Crystal record: CdMn3Rh8O16 (P-4m2)

The starting structure is that of MgFe3Cr8O16 (P-4m2), with Fe replaced by Mn, Mg replaced by Cd, and Cr replaced by Rh.

VASP relaxed the atoms and the lattice in PBE+U, with PBE PAW potentials (O, Mn_pv, Rh_pv, Cd), a 520 eV cutoff, Gaussian smearing of 0.05 eV, U = 3.9 eV on Mn d and 4×4×3 k-points along the computed cell's own vectors. r2SCAN was run once at that geometry, with no U, from the same starting spins. The spins are collinear and spin–orbit coupling is left out, so no moment has an orbital part. An atom's moment is the part within a sphere round it, so the atoms' moments needn't add up to the cell's. In a test, such moments on V to Ni lay typically 0.2 to 0.4 μB from measured ordered moments. In a test, a search of spin orders like the one below ended with antiparallel spins for three in four known antiferromagnets, and with parallel ones for seven in eight ferromagnets.

Computing times, on virtual CPUs of a shared server
Method | k-points | Work | Runs | Total CPU time
PBE+U (VASP) | 4×4×3 | 1 cell of 28 atoms, relaxed | 5 | 3.1 h
r2SCAN (VASP) | 4×4×3 | 1 cell of 28 atoms, fixed geometry | 1 | 47 min
A total includes any relaxation, mostly from another method's geometry, and further runs for band edges, spin states, other properties or references, whose cells and meshes can differ.

The PBE+U formation energy is against the pure elements, each relaxed by the same method but with no U on Mn. It includes the fitted corrections of Wang et al. (2021) that the Materials Project uses: −0.687 eV for each O and −1.668 eV for each Mn. In a test on known compounds, such values lay typically 0.05 eV per atom from measured enthalpies, and over 0.18 in one case of ten. It doesn't show whether the crystal is stable against other compounds.

The crystal is tetragonal (P-4m2). Its 28-atom cell in fractional coordinates:
a, b, c = 6.199, 6.199, 8.774 Å; α, β, γ = 90°, 90°, 90°
O 0.7228 0 0.1363
O 0.2134 0.5 0.646
O 0.2772 0 0.1363
O 0.7866 0.5 0.646
O 0.5 0.7866 0.354
O 0 0.2772 0.8637
O 0.5 0.2134 0.354
O 0 0.7228 0.8637
O 0.2788 0.5 0.1128
O 0.7767 0 0.6092
O 0.7212 0.5 0.1128
O 0.2233 0 0.6092
O 0.5 0.7212 0.8872
O 0 0.2233 0.3908
O 0.5 0.2788 0.8872
O 0 0.7767 0.3908
Mn 0 0 0
Mn 0.5 0 0.749
Mn 0 0.5 0.251
Rh 0.2488 0 0.3729
Rh 0.7509 0.5 0.8772
Rh 0.7512 0 0.3729
Rh 0.2491 0.5 0.8772
Rh 0.5 0.2491 0.1228
Rh 0 0.7512 0.6271
Rh 0.5 0.7509 0.1228
Rh 0 0.2488 0.6271
Cd 0.5 0.5 0.5

Spin moments in μB, in the same order of atoms:
PBE+U: 0.01 0.01 0.01 0.01 0.01 0.01 0.01 0.01 0.00 0.00 0.00 0.00 0.00 0.00 0.00 0.00 −4.56 4.57 4.57 0.02 0.01 0.02 0.01 0.01 0.02 0.01 0.02 0.00
r2SCAN: 0.00 0.01 0.00 0.01 0.01 0.00 0.01 0.00 0.01 0.01 0.01 0.01 0.01 0.01 0.01 0.01 −4.43 4.44 4.44 0.02 0.01 0.02 0.01 0.01 0.02 0.01 0.02 0.00

Net spin moment of the 28-atom cell: PBE+U gives 5.00 μB, r2SCAN gives 5.00 μB
Formation energy: PBE+U gives −1.370 eV/atom
Volume: PBE+U gives 12.04 Å³ per atom

In PBE+U the state given has antiparallel spins that don't cancel, and a gap at the computed k-points. Its spins started with sizes of 5 μB on Mn. The crystal was first relaxed from a start with parallel spins, and two other patterns of signs were then tried at that geometry. The lower lay 6 meV per atom of Mn below the first state, so it was relaxed in its turn and is the one given. The first had parallel spins, with a net moment of 15.00 μB for this cell. So small a difference leaves the true order open. The relaxation kept the symmetry of the atoms and their starting spins. Any distortions of under 0.02 Å were then averaged out.